Relaxed structures: KLuS2

Hydrostatic pressure was applied to KLuS2. The atoms and the lattice relaxed at each pressure.

KLuS2 (R-3m), relaxed in PBEsol (SIESTA):
{"group": "R-3m", "cell": {"a": 3.914, "c": 21.745}, "sites": [["K", "3a", 0, 0, 0], ["Lu", "3b", 0, 0, 0.5], ["S", "6c", 0, 0, 0.2336]]}

KLuS2 (R-3m), at 0.5 GPa, relaxed in PBE (VASP):
{"group": "R-3m", "cell": {"a": 3.963, "c": 21.973}, "sites": [["K", "3a", 0, 0, 0], ["Lu", "3b", 0, 0, 0.5], ["S", "6c", 0, 0, 0.2332]]}

KLuS2 (R-3m), at 0.5 GPa, relaxed in LDA (GPAW):
{"group": "R-3m", "cell": {"a": 3.851, "c": 21.26}, "sites": [["K", "3a", 0, 0, 0], ["Lu", "3b", 0, 0, 0.5], ["S", "6c", 0, 0, 0.2345]]}

KLuS2 (R-3m), at 0.5 GPa, relaxed in r2SCAN (VASP):
{"group": "R-3m", "cell": {"a": 3.944, "c": 21.82}, "sites": [["K", "3a", 0, 0, 0], ["Lu", "3b", 0, 0, 0.5], ["S", "6c", 0, 0, 0.2335]]}

KLuS2 (R-3m), at 0.5 GPa, relaxed in PBEsol (SIESTA):
{"group": "R-3m", "cell": {"a": 3.902, "c": 21.663}, "sites": [["K", "3a", 0, 0, 0], ["Lu", "3b", 0, 0, 0.5], ["S", "6c", 0, 0, 0.2339]]}

KLuS2 (R-3m), at 1 GPa, relaxed in PBE (VASP):
{"group": "R-3m", "cell": {"a": 3.95, "c": 21.886}, "sites": [["K", "3a", 0, 0, 0], ["Lu", "3b", 0, 0, 0.5], ["S", "6c", 0, 0, 0.2335]]}

KLuS2 (R-3m), at 1 GPa, relaxed in LDA (GPAW):
{"group": "R-3m", "cell": {"a": 3.84, "c": 21.192}, "sites": [["K", "3a", 0, 0, 0], ["Lu", "3b", 0, 0, 0.5], ["S", "6c", 0, 0, 0.2347]]}

KLuS2 (R-3m), at 1 GPa, relaxed in r2SCAN (VASP):
{"group": "R-3m", "cell": {"a": 3.933, "c": 21.731}, "sites": [["K", "3a", 0, 0, 0], ["Lu", "3b", 0, 0, 0.5], ["S", "6c", 0, 0, 0.2337]]}

KLuS2 (R-3m), at 1 GPa, relaxed in PBEsol (SIESTA):
{"group": "R-3m", "cell": {"a": 3.891, "c": 21.586}, "sites": [["K", "3a", 0, 0, 0], ["Lu", "3b", 0, 0, 0.5], ["S", "6c", 0, 0, 0.2341]]}

KLuS2 (R-3m), at 2 GPa, relaxed in PBE (VASP):
{"group": "R-3m", "cell": {"a": 3.927, "c": 21.725}, "sites": [["K", "3a", 0, 0, 0], ["Lu", "3b", 0, 0, 0.5], ["S", "6c", 0, 0, 0.234]]}

KLuS2 (R-3m), at 2 GPa, relaxed in LDA (GPAW):
{"group": "R-3m", "cell": {"a": 3.821, "c": 21.068}, "sites": [["K", "3a", 0, 0, 0], ["Lu", "3b", 0, 0, 0.5], ["S", "6c", 0, 0, 0.2352]]}

KLuS2 (R-3m), at 2 GPa, relaxed in r2SCAN (VASP):
{"group": "R-3m", "cell": {"a": 3.913, "c": 21.585}, "sites": [["K", "3a", 0, 0, 0], ["Lu", "3b", 0, 0, 0.5], ["S", "6c", 0, 0, 0.2342]]}

KLuS2 (R-3m), at 2 GPa, relaxed in PBEsol (SIESTA):
{"group": "R-3m", "cell": {"a": 3.869, "c": 21.443}, "sites": [["K", "3a", 0, 0, 0], ["Lu", "3b", 0, 0, 0.5], ["S", "6c", 0, 0, 0.2346]]}
